Relaxed structures: TiSnS3Se

Sheets with different numbers of (100) layers were taken from layered TiSnS3Se, stacked as in the bulk. Indices refer to the conventional cell of the ordered crystal (Cm). Each sheet stands free in vacuum, and its atoms and in-plane lattice relaxed.

TiSnS3Se (Cm), relaxed in r2SCAN+D3(BJ):
{"group": "Cm", "cell": {"a": 13.359, "b": 3.575, "c": 6.315, "beta": 117.47}, "sites": [["S", "2a", 0.1135, 0, 0.4651], ["S", "2a", 0.3784, 0, 0.0513], ["S", "2a", 0.3813, 0.5, 0.5406], ["Se", "2a", 0.1322, 0.5, 0.9487], ["Sn", "2a", 0.0033, 0, 0.008], ["Ti", "2a", 0.4914, 0, 0.4863]]}

TiSnS3Se (Cm), relaxed in rVV10:
{"group": "Cm", "cell": {"a": 13.314, "b": 3.621, "c": 6.485, "beta": 118.54}, "sites": [["S", "2a", 0.1158, 0, 0.4716], ["S", "2a", 0.3754, 0, 0.0516], ["S", "2a", 0.3779, 0.5, 0.5363], ["Se", "2a", 0.1367, 0.5, 0.9422], ["Sn", "2a", 0.0082, 0, 0.0181], ["Ti", "2a", 0.4859, 0, 0.4801]]}

A sheet of TiSnS3Se (Cm), 1 layer, relaxed in r2SCAN+D3(BJ):
6
Lattice="6.3146 0 0 0 3.5738 0 0 0 16.0565" pbc="T T F"
Se 5.179 1.787 6.523
S 2.24 0 6.755
Sn 0.031 0 8.058
Ti 3.12 1.787 8.207
S 4.146 0 9.504
S 1.071 1.787 9.547

A sheet of TiSnS3Se (Cm), 1 layer, relaxed in rVV10:
6
Lattice="6.4847 0 0 0 3.5709 0 0 0 16.0565" pbc="T T F"
Se 5.201 1.785 6.466
S 2.322 0 6.739
Sn 0.072 0 7.997
Ti 3.193 1.785 8.293
S 4.289 0 9.526
S 1.136 1.785 9.574

A sheet of TiSnS3Se (Cm), 2 layers, relaxed in r2SCAN+D3(BJ):
12
Lattice="6.3127 0 0 0 3.5735 0 0 0 21.9006" pbc="T T F"
Se 5.183 1.787 6.469
S 2.267 0 6.711
Sn 0.056 0 7.979
Ti 3.14 1.787 8.183
S 4.174 0 9.461
S 1.081 1.787 9.486
Se 1.964 0 12.431
S 5.305 1.787 12.639
Sn 3.098 1.787 13.999
Ti 6.203 0 14.053
S 0.895 1.787 15.393
S 4.166 0 15.45

A sheet of TiSnS3Se (Cm), 2 layers, relaxed in rVV10:
12
Lattice="6.49 0 0 0 3.5732 0 0 0 21.9006" pbc="T T F"
Se 5.167 1.787 6.401
S 2.308 0 6.675
Sn 0.054 0 7.907
Ti 3.183 1.787 8.244
S 4.27 0 9.477
S 1.107 1.787 9.495
Se 1.944 0 12.389
S 5.517 1.787 12.636
Sn 3.277 1.787 13.944
Ti 6.402 0 14.167
S 0.999 1.787 15.425
S 4.361 0 15.495
